Relaxed structures: TaNbAl2

One point defect at a time was put into TaNbAl2: Nb vacancy; Nb-on-Ta antisite. The perfect cell has 32 atoms. Its lattice was held, and the atoms relaxed.

TaNbAl2 (P4/mmm), relaxed in r2SCAN (VASP):
{"group": "P4/mmm", "cell": {"a": 3.987, "c": 4.18}, "sites": [["Al", "2e", 0, 0.5, 0.5], ["Nb", "1c", 0.5, 0.5, 0], ["Ta", "1a", 0, 0, 0]]}

TaNbAl2 (P4/mmm), relaxed in PBEsol (VASP):
{"group": "P4/mmm", "cell": {"a": 3.965, "c": 4.168}, "sites": [["Al", "2e", 0, 0.5, 0.5], ["Nb", "1c", 0.5, 0.5, 0], ["Ta", "1a", 0, 0, 0]]}

TaNbAl2 (P4/mmm), relaxed in TM (VASP):
{"group": "P4/mmm", "cell": {"a": 3.978, "c": 4.156}, "sites": [["Al", "2e", 0, 0.5, 0.5], ["Nb", "1c", 0.5, 0.5, 0], ["Ta", "1a", 0, 0, 0]]}

A neutral Nb vacancy in TaNbAl2 (P4/mmm), 32-atom cell, relaxed in r2SCAN (VASP):
{"group": "I4/mmm", "cell": {"a": 11.277, "c": 8.359}, "sites": [["Al", "16k", 0.1253, 0.3747, 0.25], ["Al", "16m", 0.1238, 0.1238, 0.2477], ["Nb", "2b", 0, 0, 0.5], ["Nb", "4c", 0, 0.5, 0], ["Nb", "8h", 0.2497, 0.2497, 0], ["Ta", "8i", 0, 0.2459, 0], ["Ta", "8j", 0, 0.2493, 0.5]]}

A neutral Nb vacancy in TaNbAl2 (P4/mmm), 32-atom cell, relaxed in PBEsol (VASP):
{"group": "I4/mmm", "cell": {"a": 11.216, "c": 8.336}, "sites": [["Al", "16k", 0.1253, 0.3747, 0.25], ["Al", "16m", 0.1237, 0.1237, 0.2478], ["Nb", "2b", 0, 0, 0.5], ["Nb", "4c", 0, 0.5, 0], ["Nb", "8h", 0.2497, 0.2497, 0], ["Ta", "8i", 0, 0.2457, 0], ["Ta", "8j", 0, 0.2495, 0.5]]}

A neutral Nb vacancy in TaNbAl2 (P4/mmm), 32-atom cell, relaxed in TM (VASP):
{"group": "I4/mmm", "cell": {"a": 11.253, "c": 8.312}, "sites": [["Al", "16k", 0.1253, 0.3747, 0.25], ["Al", "16m", 0.1235, 0.1235, 0.248], ["Nb", "2b", 0, 0, 0.5], ["Nb", "4c", 0, 0.5, 0], ["Nb", "8h", 0.2496, 0.2496, 0], ["Ta", "8i", 0, 0.2448, 0], ["Ta", "8j", 0, 0.2492, 0.5]]}

A neutral Nb-on-Ta antisite in TaNbAl2 (P4/mmm), 32-atom cell, relaxed in r2SCAN (VASP):
{"group": "I4/mmm", "cell": {"a": 11.277, "c": 8.359}, "sites": [["Al", "16k", 0.125, 0.375, 0.25], ["Al", "16m", 0.1252, 0.1252, 0.2503], ["Nb", "2a", 0, 0, 0], ["Nb", "8i", 0, 0.2507, 0], ["Nb", "8j", 0, 0.2503, 0.5], ["Ta", "2b", 0, 0, 0.5], ["Ta", "4c", 0, 0.5, 0], ["Ta", "8h", 0.2497, 0.2497, 0]]}

A neutral Nb-on-Ta antisite in TaNbAl2 (P4/mmm), 32-atom cell, relaxed in PBEsol (VASP):
{"group": "I4/mmm", "cell": {"a": 11.216, "c": 8.336}, "sites": [["Al", "16k", 0.125, 0.375, 0.25], ["Al", "16m", 0.1252, 0.1252, 0.2502], ["Nb", "2a", 0, 0, 0], ["Nb", "8i", 0, 0.2506, 0], ["Nb", "8j", 0, 0.2502, 0.5], ["Ta", "2b", 0, 0, 0.5], ["Ta", "4c", 0, 0.5, 0], ["Ta", "8h", 0.2497, 0.2497, 0]]}

A neutral Nb-on-Ta antisite in TaNbAl2 (P4/mmm), 32-atom cell, relaxed in TM (VASP):
{"group": "I4/mmm", "cell": {"a": 11.253, "c": 8.312}, "sites": [["Al", "16k", 0.125, 0.375, 0.25], ["Al", "16m", 0.1253, 0.1253, 0.2503], ["Nb", "2a", 0, 0, 0], ["Nb", "8i", 0, 0.2508, 0], ["Nb", "8j", 0, 0.2504, 0.5], ["Ta", "2b", 0, 0, 0.5], ["Ta", "4c", 0, 0.5, 0], ["Ta", "8h", 0.2497, 0.2497, 0]]}
